Relaxed structures: Nb4TiC3

Hydrostatic pressure was applied to Nb4TiC3. The atoms and the lattice relaxed at each pressure.

Nb4TiC3 (P63/mmc), relaxed in GAM (VASP):
{"group": "P6_3/mmc", "cell": {"a": 3.104, "c": 25.05}, "sites": [["C", "2a", 0, 0, 0], ["C", "4f", "1/3", "2/3", 0.6053], ["Nb", "4e", 0, 0, 0.1526], ["Nb", "4f", "1/3", "2/3", 0.0529], ["Ti", "2c", "1/3", "2/3", 0.25]]}

Nb4TiC3 (P63/mmc), at 4 GPa, relaxed in r2SCAN (VASP):
{"group": "P6_3/mmc", "cell": {"a": 3.114, "c": 24.887}, "sites": [["C", "2a", 0, 0, 0], ["C", "4f", "1/3", "2/3", 0.6057], ["Nb", "4e", 0, 0, 0.154], ["Nb", "4f", "1/3", "2/3", 0.0532], ["Ti", "2c", "1/3", "2/3", 0.25]]}

Nb4TiC3 (P63/mmc), at 4 GPa, relaxed in PBEsol (VASP):
{"group": "P6_3/mmc", "cell": {"a": 3.09, "c": 24.657}, "sites": [["C", "2a", 0, 0, 0], ["C", "4f", "1/3", "2/3", 0.6061], ["Nb", "4e", 0, 0, 0.1544], ["Nb", "4f", "1/3", "2/3", 0.0533], ["Ti", "2c", "1/3", "2/3", 0.25]]}

Nb4TiC3 (P63/mmc), at 4 GPa, relaxed in GAM (VASP):
{"group": "P6_3/mmc", "cell": {"a": 3.086, "c": 24.88}, "sites": [["C", "2a", 0, 0, 0], ["C", "4f", "1/3", "2/3", 0.6056], ["Nb", "4e", 0, 0, 0.1533], ["Nb", "4f", "1/3", "2/3", 0.053], ["Ti", "2c", "1/3", "2/3", 0.25]]}

Nb4TiC3 (P63/mmc), at 8 GPa, relaxed in r2SCAN (VASP):
{"group": "P6_3/mmc", "cell": {"a": 3.098, "c": 24.735}, "sites": [["C", "2a", 0, 0, 0], ["C", "4f", "1/3", "2/3", 0.606], ["Nb", "4e", 0, 0, 0.1546], ["Nb", "4f", "1/3", "2/3", 0.0533], ["Ti", "2c", "1/3", "2/3", 0.25]]}

Nb4TiC3 (P63/mmc), at 8 GPa, relaxed in PBEsol (VASP):
{"group": "P6_3/mmc", "cell": {"a": 3.075, "c": 24.494}, "sites": [["C", "2a", 0, 0, 0], ["C", "4f", "1/3", "2/3", 0.6065], ["Nb", "4e", 0, 0, 0.1551], ["Nb", "4f", "1/3", "2/3", 0.0534], ["Ti", "2c", "1/3", "2/3", 0.25]]}

Nb4TiC3 (P63/mmc), at 8 GPa, relaxed in GAM (VASP):
{"group": "P6_3/mmc", "cell": {"a": 3.07, "c": 24.723}, "sites": [["C", "2a", 0, 0, 0], ["C", "4f", "1/3", "2/3", 0.6059], ["Nb", "4e", 0, 0, 0.1539], ["Nb", "4f", "1/3", "2/3", 0.0531], ["Ti", "2c", "1/3", "2/3", 0.25]]}

Nb4TiC3 (P63/mmc), at 16 GPa, relaxed in r2SCAN (VASP):
{"group": "P6_3/mmc", "cell": {"a": 3.069, "c": 24.454}, "sites": [["C", "2a", 0, 0, 0], ["C", "4f", "1/3", "2/3", 0.6066], ["Nb", "4e", 0, 0, 0.1557], ["Nb", "4f", "1/3", "2/3", 0.0535], ["Ti", "2c", "1/3", "2/3", 0.25]]}

Nb4TiC3 (P63/mmc), at 16 GPa, relaxed in PBEsol (VASP):
{"group": "P6_3/mmc", "cell": {"a": 3.047, "c": 24.187}, "sites": [["C", "2a", 0, 0, 0], ["C", "4f", "1/3", "2/3", 0.6073], ["Nb", "4e", 0, 0, 0.1565], ["Nb", "4f", "1/3", "2/3", 0.0537], ["Ti", "2c", "1/3", "2/3", 0.25]]}

Nb4TiC3 (P63/mmc), at 16 GPa, relaxed in GAM (VASP):
{"group": "P6_3/mmc", "cell": {"a": 3.04, "c": 24.44}, "sites": [["C", "2a", 0, 0, 0], ["C", "4f", "1/3", "2/3", 0.6065], ["Nb", "4e", 0, 0, 0.1549], ["Nb", "4f", "1/3", "2/3", 0.0533], ["Ti", "2c", "1/3", "2/3", 0.25]]}
